Relaxed structures: Co2Ti3Ge4

In Co2Ti3Ge4, a fraction x of the Ti atoms was replaced by Zr. Every composition used one cell of 9 atoms with 3 of these sites, and the atoms and the lattice relaxed.

Co2Ti3Ge4 (C2/m), relaxed in r2SCAN:
{"group": "C2/m", "cell": {"a": 9.909, "b": 3.856, "c": 7.385, "beta": 111.33}, "sites": [["Co", "4i", 0.1932, 0.5, 0.371], ["Ge", "4i", 0.0739, 0, 0.3862], ["Ge", "4i", 0.1994, 0.5, 0.0675], ["Ti", "2a", 0, 0, 0], ["Ti", "4i", 0.1306, 0.5, 0.684]]}

Co2ZrTi2Ge4 (C2/m), relaxed in PBEsol:
{"group": "C2/m", "cell": {"a": 9.93, "b": 3.876, "c": 7.434, "beta": 111.49}, "sites": [["Co", "4i", 0.1883, 0.5, 0.3702], ["Ge", "4i", 0.0775, 0, 0.3966], ["Ge", "4i", 0.212, 0.5, 0.0773], ["Ti", "4i", 0.1277, 0.5, 0.6862], ["Zr", "2a", 0, 0, 0]]}

Co2Zr2TiGe4 (Cm), relaxed in PBEsol:
{"group": "Cm", "cell": {"a": 9.999, "b": 3.923, "c": 7.537, "beta": 110.34}, "sites": [["Co", "2a", 0.1855, 0.5, 0.3655], ["Co", "2a", 0.3053, 0, 0.6224], ["Ge", "2a", 0.0744, 0, 0.3916], ["Ge", "2a", 0.2177, 0.5, 0.0832], ["Ge", "2a", 0.2993, 0, 0.9285], ["Ge", "2a", 0.4137, 0.5, 0.6014], ["Ti", "2a", 0.3705, 0, 0.3129], ["Zr", "2a", 0.0071, 0, 0.0042], ["Zr", "2a", 0.1265, 0.5, 0.6902]]}

Co2Zr3Ge4 (C2/m), relaxed in r2SCAN:
{"group": "C2/m", "cell": {"a": 10.196, "b": 3.974, "c": 7.674, "beta": 109.16}, "sites": [["Co", "4i", 0.1937, 0.5, 0.3729], ["Ge", "4i", 0.0841, 0, 0.3935], ["Ge", "4i", 0.2053, 0.5, 0.0765], ["Zr", "2a", 0, 0, 0], ["Zr", "4i", 0.1275, 0.5, 0.6904]]}

Co2Zr3Ge4 (C2/m), relaxed in PBEsol:
{"group": "C2/m", "cell": {"a": 10.079, "b": 3.965, "c": 7.633, "beta": 109.3}, "sites": [["Co", "4i", 0.192, 0.5, 0.3722], ["Ge", "4i", 0.0834, 0, 0.3936], ["Ge", "4i", 0.2059, 0.5, 0.0769], ["Zr", "2a", 0, 0, 0], ["Zr", "4i", 0.1277, 0.5, 0.6911]]}
